Relaxed structures: B2PSb

One point defect at a time was put into B2PSb: P-on-Sb antisite; P interstitial. The perfect cell has 36 atoms. Its lattice was held, and the atoms relaxed.

A neutral P-on-Sb antisite in B2PSb (P3m1), 36-atom cell, relaxed in PBE (VASP):
{"group": "R3m", "cell": {"a": 10.391, "c": 17.293}, "sites": [["B", "3a", 0, 0, 0.2135], ["B", "3a", 0, 0, 0.5479], ["B", "3a", 0, 0, 0.8929], ["B", "9b", 0.2016, 0.1008, 0.0599], ["B", "9b", 0.2213, 0.1107, 0.3988], ["B", "9b", 0.2214, 0.1107, 0.7339], ["B", "18c", 0.0006, 0.3351, 0.8801], ["P", "3a", 0, 0, 0.0168], ["P", "9b", 0.2186, 0.1093, 0.1758], ["P", "9b", 0.2218, 0.1109, 0.5119], ["P", "9b", 0.222, 0.111, 0.8482], ["Sb", "3a", 0, 0, 0.3468], ["Sb", "3a", 0, 0, 0.6817], ["Sb", "18c", 0.0007, 0.3314, 0.014]]}

A neutral P interstitial in B2PSb (P3m1), 36-atom cell, spin-polarized, relaxed in PBE (VASP):
37
Lattice="5.1956 -2.9997 5.7642 0 -5.9994 -5.7642 5.1956 2.9997 -5.7642" pbc="T T T"
Sb 3.432 -4.034 -9.323
Sb 6.955 -4.044 -9.35
Sb 5.17 -1.16 -9.244
P 1.773 -5.255 -6.475
P 8.663 -5.095 -6.493
P 5.227 -4.973 -6.49
P 3.446 -1.973 -6.48
P 6.981 -1.993 -6.5
P 5.207 0.96 -6.52
B 3.458 -4.021 -5.889
B 6.991 -3.99 -5.887
B 5.222 -1.014 -5.915
Sb 3.411 -3.954 -3.633
Sb 6.956 -3.948 -3.607
Sb 1.691 -0.984 -3.623
Sb 5.198 -0.988 -3.607
Sb 8.701 -0.99 -3.62
Sb 5.205 -6.937 -3.5
B 5.181 -4.861 -2.752
B 1.78 -5.048 -2.67
B 3.446 -1.962 -2.722
B 6.95 -1.94 -2.711
B 5.201 1.004 -2.686
B 8.574 -5.052 -2.637
P 5.179 -4.397 -0.891
P 3.465 -1.967 -0.753
P 6.985 -1.855 -0.753
B 6.985 -3.704 -0.159
B 3.432 -3.866 -0.145
B 1.788 -1.128 -0.133
B 8.656 -0.997 -0.123
B 5.222 -0.94 -0.094
B 5.199 -7.606 -0.003
P 6.117 -6.007 -0.005
B 5.193 -5.071 3.037
B 3.493 -2.022 3.093
B 6.895 -2.032 3.129
